Relaxed structures: Sn2Si3Ge5

One point defect at a time was put into Sn2Si3Ge5: Si vacancy (site 1 of 2); Ge-on-Si antisite (site 1 of 2). The perfect cell has 30 atoms. Its lattice was held, and the atoms relaxed.

Sn2Si3Ge5 (Cm), relaxed in r2SCAN (VASP):
{"group": "Cm", "cell": {"a": 7.054, "b": 20.453, "c": 4.075, "beta": 125.29}, "sites": [["Ge", "2a", 0.234, 0, 0.7337], ["Ge", "4b", 0.2324, 0.4083, 0.7323], ["Ge", "4b", 0.278, 0.1914, 0.7781], ["Si", "2a", 0.496, 0.5, 0.9959], ["Si", "4b", 0.4985, 0.0924, 0.9984], ["Sn", "4b", 0.0012, 0.1964, 0.0014]]}

Sn2Si3Ge5 (Cm), relaxed in PBEsol (GPAW):
{"group": "Cm", "cell": {"a": 7.053, "b": 20.442, "c": 4.077, "beta": 125.31}, "sites": [["Ge", "2a", 0.2339, 0, 0.7336], ["Ge", "4b", 0.2328, 0.4081, 0.7326], ["Ge", "4b", 0.2772, 0.1916, 0.7773], ["Si", "2a", 0.4967, 0.5, 0.9967], ["Si", "4b", 0.4989, 0.0924, 0.9989], ["Sn", "4b", 0.0008, 0.1965, 0.0011]]}

A neutral Si vacancy (site 1 of 2) in Sn2Si3Ge5 (Cm), 30-atom cell, relaxed in r2SCAN (VASP):
29
Lattice="-4.0751 0 -5.7573 -8.1502 0 5.7573 -2.0376 10.2263 -2.8787" pbc="T T T"
Ge -6.11 8.808 -7.13
Sn -4.1 3.787 -5.753
Si -8.151 8.385 -5.757
Si -4.086 8.395 -5.709
Ge -4.089 6.252 -4.56
Ge -8.136 6.324 -4.51
Ge -4.072 1.419 -4.251
Si -6.113 1.841 -2.878
Sn -10.196 6.227 -2.874
Sn -6.097 6.213 -2.888
Sn -2.062 6.439 -2.874
Si -2.049 1.831 -2.831
Ge -2.052 3.974 -1.682
Ge -10.196 3.903 -1.619
Ge -6.099 3.902 -1.631
Ge -10.21 0 -1.312
Ge -6.14 0 -1.313
Ge -10.198 8.367 -1.315
Ge -6.105 8.375 -1.348
Ge -1.888 0 -1.199
Si -8.19 0 0.028
Si -4.058 0 -0.013
Sn -8.159 3.999 0.005
Sn -4.06 4.014 -0.009
Si -8.152 8.362 0.018
Ge -8.159 6.324 1.26
Ge -4.067 1.851 1.531
Ge -8.16 1.859 1.564
Si -6.114 1.864 2.897

A neutral Si vacancy (site 1 of 2) in Sn2Si3Ge5 (Cm), 30-atom cell, relaxed in PBEsol (GPAW):
29
Lattice="-4.0768 0 -5.7554 -8.1536 0 5.7554 -2.0384 10.2208 -2.8777" pbc="T T T"
Ge -6.101 8.834 -7.2
Sn -4.109 3.792 -5.753
Si -8.132 8.387 -5.784
Si -4.096 8.434 -5.706
Ge -4.099 6.264 -4.576
Ge -8.132 6.325 -4.502
Ge -4.063 1.387 -4.322
Si -6.094 1.834 -2.906
Sn -10.204 6.235 -2.877
Sn -6.093 6.222 -2.875
Sn -2.071 6.429 -2.875
Si -2.057 1.787 -2.828
Ge -2.06 3.957 -1.699
Ge -10.206 3.902 -1.623
Ge -6.094 3.895 -1.624
Ge -6.128 0 -1.319
Ge -10.198 8.38 -1.308
Ge -6.115 8.388 -1.331
Ge -10.342 0 -1.193
Ge -1.79 0 -1.121
Si -8.206 0 -0.012
Si -4.039 0 -0.037
Sn -8.165 3.985 0.001
Sn -4.055 3.999 0.002
Si -8.163 8.396 0.042
Ge -8.167 6.319 1.255
Ge -4.077 1.833 1.547
Ge -8.16 1.841 1.569
Si -6.125 1.825 2.92

A neutral Ge-on-Si antisite (site 1 of 2) in Sn2Si3Ge5 (Cm), 30-atom cell, relaxed in r2SCAN (VASP):
30
Lattice="-4.0751 0 -5.7573 -8.1502 0 5.7573 -2.0376 10.2263 -2.8787" pbc="T T T"
Ge -6.117 8.315 -7.075
Ge -4.076 0 -5.74
Si -8.155 8.329 -5.741
Si -4.077 8.328 -5.749
Ge -8.155 6.308 -4.472
Ge -4.071 6.313 -4.476
Ge -4.08 1.912 -4.196
Si -6.117 1.897 -2.863
Si -2.04 1.898 -2.87
Sn -10.189 6.206 -2.878
Sn -6.11 6.205 -2.889
Ge -10.186 3.911 -1.598
Ge -6.117 3.918 -1.593
Ge -2.033 3.914 -1.597
Ge -10.155 0 -1.373
Ge -2.073 0 -1.372
Ge -6.113 0 -1.347
Ge -6.108 8.346 -1.345
Ge -10.189 8.352 -1.337
Si -8.143 0 0.022
Si -4.081 0 0.022
Sn -12.224 4.028 -0.007
Sn -8.152 4.021 0
Sn -4.073 4.021 -0.01
Si -8.144 8.331 0
Ge -8.148 6.315 1.281
Ge -8.152 1.874 1.542
Ge -4.071 1.88 1.534
Si -6.106 1.895 2.879
Sn -10.186 6.199 2.872

A neutral Ge-on-Si antisite (site 1 of 2) in Sn2Si3Ge5 (Cm), 30-atom cell, relaxed in PBEsol (GPAW):
30
Lattice="-4.0768 0 -5.7554 -8.1536 0 5.7554 -2.0384 10.2208 -2.8777" pbc="T T T"
Ge -6.121 8.307 -7.074
Si -4.078 8.324 -5.75
Ge -4.078 0 -5.742
Si -8.159 8.325 -5.741
Ge -8.158 6.299 -4.466
Ge -4.071 6.305 -4.47
Ge -4.082 1.914 -4.196
Si -6.121 1.896 -2.864
Si -2.04 1.897 -2.873
Sn -10.193 6.2 -2.875
Sn -6.112 6.201 -2.887
Ge -10.19 3.913 -1.591
Ge -6.12 3.922 -1.588
Ge -2.033 3.916 -1.593
Ge -10.16 0 -1.372
Ge -2.073 0 -1.37
Ge -6.117 0 -1.346
Ge -10.193 8.343 -1.34
Ge -6.111 8.337 -1.346
Si -8.146 0 0.018
Si -4.083 0 0.018
Sn -12.229 4.026 -0.004
Sn -8.155 4.021 0.002
Sn -4.074 4.02 -0.009
Si -8.148 8.326 -0.003
Ge -8.152 6.308 1.286
Ge -8.155 1.878 1.538
Ge -4.073 1.884 1.531
Si -6.109 1.895 2.875
Sn -10.19 6.194 2.874
